Crystal record: GdIrC2 (Pnma)

The starting structure is that of CeRuB2 (Pnma), with Ce replaced by Gd, B replaced by C, and Ru replaced by Ir.

Method
VASP relaxed the atoms and the lattice in PBE+U, with PBE PAW potentials (C, Gd, Ir), a 520 eV cutoff, Gaussian smearing of 0.1 eV, U = 6 eV on Gd f and 5×6×4 k-points along the computed cell's own vectors. The spins are collinear and spin–orbit coupling is left out, so no moment has an orbital part. An atom's moment is the part within a sphere round it, so the atoms' moments needn't add up to the cell's. In a test, a search of spin orders like the one below ended with antiparallel spins for three in four known antiferromagnets, and with parallel ones for seven in eight ferromagnets.

Computing times, on virtual CPUs of a shared Intel Xeon server
Method | k-points | Work | Runs | Total CPU time
PBE+U (VASP) | 5×6×4 | 1 cell of 16 atoms, relaxed | 8 | 16 h
A total includes any relaxation, mostly from another method's geometry, and further runs for band edges, spin states, other properties or references, whose cells and meshes can differ.

The atoms moved far, or the cell changed much in shape, as it relaxed. So its bonds may not be those of the starting structure. The PBE+U formation energy is against the pure elements, each relaxed by the same method, and has no fitted corrections. In a test on known compounds, such values lay typically 0.05 eV per atom from measured enthalpies, and over 0.18 in one case of ten.

Structure
The crystal is orthorhombic (Pnma). Its 16-atom cell in POSCAR format:
GdIrC2
1.0
6.4295 0 0
0 4.5293 0
0 0 6.9458
C Gd Ir
8 4 4
Direct
0.3909 0.0754 0.502
0.8909 0.4246 0.998
0.6091 0.5754 0.498
0.1091 0.9246 0.002
0.6091 0.9246 0.498
0.1091 0.5754 0.002
0.3909 0.4246 0.502
0.8909 0.0754 0.998
0.9533 0.25 0.3391
0.4533 0.25 0.1609
0.0467 0.75 0.6609
0.5467 0.75 0.8391
0.2741 0.25 0.7764
0.7741 0.25 0.7236
0.7259 0.75 0.2236
0.2259 0.75 0.2764

Spin moments in μB, in the same order of atoms:
PBE+U: −0.02 −0.02 −0.02 −0.02 −0.02 −0.02 −0.02 −0.02 6.88 6.88 6.88 6.88 −0.09 −0.09 −0.09 −0.09

Results
Net spin moment of the 16-atom cell: PBE+U gives 27.99 μB
Formation energy: PBE+U gives 0.091 eV/atom
Volume: PBE+U gives 12.64 Å³ per atom

In PBE+U the state given has parallel spins, and no gap or one of under 0.1 eV. Its spins started with sizes of 7 μB on Gd. The crystal was first relaxed from a start with parallel spins, and two other patterns of signs were then tried at that geometry. The first state is the one given. The nearest other had antiparallel spins that cancel, and lay 4 meV per atom of Gd above it. So small a difference leaves the true order open. The relaxation kept the symmetry of the atoms and their starting spins. Any distortions of under 0.02 Å were then averaged out.

As the formation energy is positive, the crystal is unstable against its elements in this method.